Orthorhombic Mn4Ga3Al from first principles

This crystal was derived from Ti4Ga3Al (Pmmm; itself made from TiGa by substitution) by replacing Ti by Mn.

How was it computed?
The geometry is from PBEsol (Quantum ESPRESSO, 50 Ry cutoff) under symmetry constraints. Single-point runs followed with rSCAN (VASP). Values from the machine-learned potential MACE-MPA-0 follow a separate relaxation.

Computing times, on virtual CPUs of a shared server
Method | k-points | One run
PBEsol (Quantum ESPRESSO) | 14×7×5 | 2.4 min on 16 CPUs
rSCAN (VASP) | 14×7×5 | not given
MACE-MPA-0 | n/a | under 1 s on 1 CPU
One run is the wall time to compute the 8-atom cell from scratch, at fixed geometry with those k-points, plus any analysis of its bands, orbitals and charges, which differs between methods.

The density of states is a broadened average over interpolated bands, and can be 20% or more from the value at the Fermi level itself. The formation energy's elemental references include antiferromagnetic fcc Mn. The spins were started parallel, and another order may lie lower.

What does the calculation predict?
Property | PBEsol | MACE-MPA-0 | rSCAN
Formation energy (eV/atom) | −0.172 | −0.192 | n/a
Spin moment per atom (μB) | 1.19 | n/a | 1.33
Volume per atom (Å³) | 12.76 | 13.70 | n/a
Bulk modulus (GPa) | n/a | 130 | n/a
Density of states at E_F (states/eV per atom) | 0.48 | n/a | 0.43

It has no band gap in PBEsol, and the states at the Fermi level are mainly Mn d.

What is known of its stability?
At 0 K, MACE-MPA-0 finds no imaginary vibration in a supercell of 64 atoms.

Where are the atoms?
data_Mn4Ga3Al
_symmetry_space_group_name_H-M 'Pmmm'
_symmetry_Int_Tables_number 47
_cell_length_a 2.682
_cell_length_b 5.355
_cell_length_c 7.106
_cell_angle_alpha 90
_cell_angle_beta 90
_cell_angle_gamma 90
loop_
_atom_site_label
_atom_site_fract_x
_atom_site_fract_y
_atom_site_fract_z
Al1 0 0 0
Mn1 0.5 0.2501 0.25
Ga1 0 0 0.5
Ga2 0 0.5 0
Ga3 0 0.5 0.5